Relaxed structures: Ca2CdI6

In Ca2CdI6, a fraction x of the I atoms was replaced by Br. Every composition used one cell of 9 atoms with 6 of these sites, and the atoms and the lattice relaxed.

Ca2CdI6 (C2/m), relaxed in HSE06+D3(BJ) (our DFT code):
{"group": "C2/m", "cell": {"a": 15.513, "b": 4.328, "c": 10.128, "beta": 103.23}, "sites": [["Ca", "4i", 0.1649, 0.5, 0.331], ["Cd", "2a", 0, 0, 0], ["I", "4i", 0.0204, 0, 0.3015], ["I", "4i", 0.1363, 0.5, 0.0189], ["I", "4i", 0.1905, 0.5, 0.6431]]}

Ca2CdI6 (C2/m), relaxed in LDA (CP2K):
{"group": "C2/m", "cell": {"a": 15.511, "b": 4.306, "c": 10.11, "beta": 103.72}, "sites": [["Ca", "4i", 0.1646, 0.5, 0.3316], ["Cd", "2a", 0, 0, 0], ["I", "4i", 0.0209, 0, 0.3023], ["I", "4i", 0.1362, 0.5, 0.0202], ["I", "4i", 0.1917, 0.5, 0.6428]]}

Ca2CdI5Br (Cm), relaxed in rVV10 (our DFT code):
{"group": "Cm", "cell": {"a": 15.545, "b": 4.371, "c": 10.313, "beta": 103.45}, "sites": [["Br", "2a", 0.47, 0.5, 0.707], ["Ca", "2a", 0.1674, 0.5, 0.3308], ["Ca", "2a", 0.3424, 0, 0.6677], ["Cd", "2a", 0.4979, 0.5, 0.0014], ["I", "2a", 0.0217, 0, 0.3043], ["I", "2a", 0.1358, 0.5, 0.0146], ["I", "2a", 0.1919, 0.5, 0.6406], ["I", "2a", 0.3137, 0, 0.3563], ["I", "2a", 0.3592, 0, 0.9772]]}

Ca2CdI5Br (Cm), relaxed in HSE06+D3(BJ) (our DFT code):
{"group": "Cm", "cell": {"a": 15.291, "b": 4.288, "c": 10.126, "beta": 103.57}, "sites": [["Br", "2a", 0.4711, 0.5, 0.7094], ["Ca", "2a", 0.1672, 0.5, 0.3297], ["Ca", "2a", 0.3423, 0, 0.6684], ["Cd", "2a", 0.498, 0.5, 0.0009], ["I", "2a", 0.021, 0, 0.3022], ["I", "2a", 0.1348, 0.5, 0.0139], ["I", "2a", 0.1912, 0.5, 0.6407], ["I", "2a", 0.3141, 0, 0.3561], ["I", "2a", 0.3603, 0, 0.9786]]}

Ca2CdI2Br4 (C2/m), relaxed in rVV10 (our DFT code):
{"group": "C2/m", "cell": {"a": 14.93, "b": 4.301, "c": 9.765, "beta": 102.44}, "sites": [["Br", "4i", 0.1363, 0.5, 0.0241], ["Br", "4i", 0.1951, 0.5, 0.6332], ["Ca", "4i", 0.1723, 0.5, 0.3254], ["Cd", "2a", 0, 0, 0], ["I", "4i", 0.0157, 0, 0.305]]}

Ca2CdI2Br4 (C2/m), relaxed in HSE06+D3(BJ) (our DFT code):
{"group": "C2/m", "cell": {"a": 14.725, "b": 4.226, "c": 9.604, "beta": 102.18}, "sites": [["Br", "4i", 0.1342, 0.5, 0.0215], ["Br", "4i", 0.194, 0.5, 0.6326], ["Ca", "4i", 0.173, 0.5, 0.3242], ["Cd", "2a", 0, 0, 0], ["I", "4i", 0.0167, 0, 0.3041]]}

Ca2CdI2Br4 (C2/m), relaxed in LDA (CP2K):
{"group": "C2/m", "cell": {"a": 14.596, "b": 4.191, "c": 9.572, "beta": 102.5}, "sites": [["Br", "4i", 0.1347, 0.5, 0.0231], ["Br", "4i", 0.1948, 0.5, 0.6327], ["Ca", "4i", 0.171, 0.5, 0.3252], ["Cd", "2a", 0, 0, 0], ["I", "4i", 0.0151, 0, 0.3057]]}

Ca2CdIBr5 (Cm), relaxed in rVV10 (our DFT code):
{"group": "Cm", "cell": {"a": 14.488, "b": 4.217, "c": 9.828, "beta": 102.01}, "sites": [["Br", "2a", 0.0252, 0, 0.3042], ["Br", "2a", 0.1329, 0.5, 0.0258], ["Br", "2a", 0.1989, 0.5, 0.633], ["Br", "2a", 0.3074, 0, 0.3584], ["Br", "2a", 0.4827, 0.5, 0.7039], ["Ca", "2a", 0.165, 0.5, 0.3307], ["Ca", "2a", 0.3411, 0, 0.6589], ["Cd", "2a", 0.4973, 0.5, 0.003], ["I", "2a", 0.3495, 0, 0.9819]]}

Ca2CdIBr5 (Cm), relaxed in HSE06+D3(BJ) (our DFT code):
{"group": "Cm", "cell": {"a": 14.291, "b": 4.155, "c": 9.675, "beta": 101.94}, "sites": [["Br", "2a", 0.025, 0, 0.3011], ["Br", "2a", 0.1313, 0.5, 0.0242], ["Br", "2a", 0.1983, 0.5, 0.6329], ["Br", "2a", 0.3078, 0, 0.3592], ["Br", "2a", 0.4827, 0.5, 0.7065], ["Ca", "2a", 0.1653, 0.5, 0.3295], ["Ca", "2a", 0.3407, 0, 0.6606], ["Cd", "2a", 0.4977, 0.5, 0.0025], ["I", "2a", 0.3512, 0, 0.9834]]}

Ca2CdBr6 (C2/m), relaxed in rVV10 (our DFT code):
{"group": "C2/m", "cell": {"a": 14.37, "b": 4.175, "c": 9.549, "beta": 101.0}, "sites": [["Br", "4i", 0.0218, 0, 0.3018], ["Br", "4i", 0.1374, 0.5, 0.0195], ["Br", "4i", 0.1926, 0.5, 0.6403], ["Ca", "4i", 0.1648, 0.5, 0.3299], ["Cd", "2a", 0, 0, 0]]}

Ca2CdBr6 (C2/m), relaxed in HSE06+D3(BJ) (our DFT code):
{"group": "C2/m", "cell": {"a": 14.186, "b": 4.117, "c": 9.421, "beta": 100.93}, "sites": [["Br", "4i", 0.022, 0, 0.299], ["Br", "4i", 0.1356, 0.5, 0.0184], ["Br", "4i", 0.1922, 0.5, 0.6394], ["Ca", "4i", 0.1651, 0.5, 0.3288], ["Cd", "2a", 0, 0, 0]]}
